Relaxed structures: Hf2Ta3Nb2C7

The amount of Zr in Hf2Ta3Nb2C7 was varied, by putting it in place of one Ta atom (site 1 of 2) in cells of 42 and 28 atoms. In each cell the atoms and the lattice relaxed.

Zr substituting for Ta (site 1 of 2) in Hf2Ta3Nb2C7 (R-3m), 11.1% Zr, relaxed in r2SCAN:
42
Lattice="-0.0001 -5.5425 -0.0003 -4.7998 2.7712 0.0006 1.6017 -0.9247 -18.2897" pbc="T T T"
Ta 0.001 -3.696 -18.285
Ta -1.598 -0.925 -18.284
Ta 1.601 -0.925 -18.285
C -3.199 -1.849 -17.015
C 0.001 -1.848 -17.015
C -1.598 0.923 -17.015
Hf -1.598 -2.773 -15.642
Hf -3.198 -0.001 -15.641
Hf 0.002 -0.001 -15.642
C 0.002 -3.695 -14.295
C -1.599 -0.924 -14.295
C -3.199 1.846 -14.295
Nb -1.599 -4.618 -12.997
Nb -3.2 -1.849 -12.997
Nb -0.001 -1.847 -12.996
C -1.599 -2.772 -11.701
C -3.199 0 -11.715
C 0.001 0 -11.701
Ta 0.002 -3.696 -10.476
Ta -1.599 -0.924 -10.476
Ta -3.198 1.846 -10.476
C -1.568 -4.601 -9.18
C -3.199 -1.884 -9.18
C -0.03 -1.83 -9.18
Zr -3.199 0 -7.857
Ta -1.6 -2.771 -7.832
Ta 0 0 -7.832
C -3.199 -3.661 -6.57
C -0.029 -3.713 -6.57
C -1.569 -0.942 -6.57
Nb 0.009 -1.853 -5.279
Nb -3.198 -1.841 -5.278
Nb -1.605 0.918 -5.278
C -1.6 -2.772 -3.989
C -3.199 0 -3.975
C 0.001 0 -3.989
Hf -0.001 -3.695 -2.64
Hf -1.6 -0.924 -2.639
Hf -3.2 1.848 -2.639
C -3.2 -1.847 -1.263
C 0.001 -1.848 -1.263
C -1.6 0.923 -1.263

Zr substituting for Ta (site 1 of 2) in Hf2Ta3Nb2C7 (R-3m), 11.1% Zr, relaxed in PBEsol:
42
Lattice="0.0002 -5.5069 -0.0003 -4.7693 2.7536 0.0005 1.5913 -0.9187 -18.1752" pbc="T T T"
Ta 0.001 -3.672 -18.171
Ta -1.588 -0.919 -18.17
Ta 1.591 -0.918 -18.171
C -3.178 -1.836 -16.907
C 0.001 -1.836 -16.907
C -1.588 0.917 -16.907
Hf -1.588 -2.754 -15.544
Hf -3.178 -0.001 -15.544
Hf 0.002 -0.001 -15.544
C 0.002 -3.672 -14.202
C -1.589 -0.918 -14.202
C -3.178 1.834 -14.201
Nb -3.179 -1.836 -12.917
Nb 0 -1.836 -12.917
Nb -1.589 0.918 -12.917
C -1.589 -2.754 -11.634
C -3.179 0 -11.648
C 0.001 0 -11.634
Ta 0.004 -3.67 -10.407
Ta -1.593 -0.916 -10.406
Ta -3.179 1.832 -10.406
C -1.56 -4.573 -9.12
C -3.179 -1.869 -9.12
C -0.028 -1.819 -9.121
Ta -1.589 -2.754 -7.787
Zr -3.179 0 -7.805
Ta 0.001 0 -7.787
C -0.027 -3.688 -6.524
C -3.178 -3.64 -6.523
C -1.561 -0.934 -6.523
Nb -3.178 -1.829 -5.245
Nb 0.008 -1.84 -5.245
Nb -1.595 0.914 -5.245
C -1.589 -2.754 -3.968
C -3.179 0 -3.956
C 0.001 0 -3.968
Hf -3.18 -3.67 -2.623
Hf -0.001 -3.672 -2.624
Hf -1.589 -0.918 -2.623
C -3.179 -1.835 -1.258
C 0.001 -1.836 -1.257
C -1.59 0.917 -1.258

Zr substituting for Ta (site 1 of 2) in Hf2Ta3Nb2C7 (R-3m), 16.7% Zr, relaxed in r2SCAN:
28
Lattice="-1.6016 2.774 0 1.6016 2.774 0 0 -1.8493 -36.6493" pbc="T T T"
C 0 0 -35.43
Hf 0 1.849 -34.056
C 0 3.699 -32.71
Nb 0 0 -31.416
C 0 1.849 -30.126
Ta 0 3.699 -28.881
C 0 0 -27.617
Zr 0 1.849 -26.193
C 0 3.699 -24.813
Nb 0 0 -23.537
C 0 1.849 -22.247
Hf 0 3.699 -20.905
C 0 0 -19.523
Ta 0 1.849 -18.264
C 0 3.699 -16.99
Hf 0 0 -15.618
C 0 1.849 -14.272
Nb 0 3.699 -12.974
C 0 0 -11.682
Ta 0 1.849 -10.456
C 0 3.699 -9.154
Ta 0 0 -7.853
C 0 1.849 -6.626
Nb 0 3.699 -5.334
C 0 0 -4.038
Hf 0 1.849 -2.685
C 0 3.699 -1.319
Ta 0 0 -0.045

Zr substituting for Ta (site 1 of 2) in Hf2Ta3Nb2C7 (R-3m), 16.7% Zr, relaxed in PBEsol:
28
Lattice="-1.5911 2.7558 0 1.5911 2.7558 0 0 -1.8372 -36.4225" pbc="T T T"
C 0 0 -35.208
Hf 0 1.837 -33.843
C 0 3.674 -32.502
Nb 0 0 -31.222
C 0 1.837 -29.942
Ta 0 3.674 -28.697
C 0 0 -27.44
Zr 0 1.837 -26.03
C 0 3.674 -24.658
Nb 0 0 -23.394
C 0 1.837 -22.115
Hf 0 3.674 -20.778
C 0 0 -19.408
Ta 0 1.837 -18.152
C 0 3.674 -16.886
Hf 0 0 -15.524
C 0 1.837 -14.181
Nb 0 3.674 -12.897
C 0 0 -11.618
Ta 0 1.837 -10.388
C 0 3.674 -9.098
Ta 0 0 -7.809
C 0 1.837 -6.577
Nb 0 3.674 -5.298
C 0 0 -4.016
Hf 0 1.837 -2.669
C 0 3.674 -1.31
Ta 0 0 -0.044
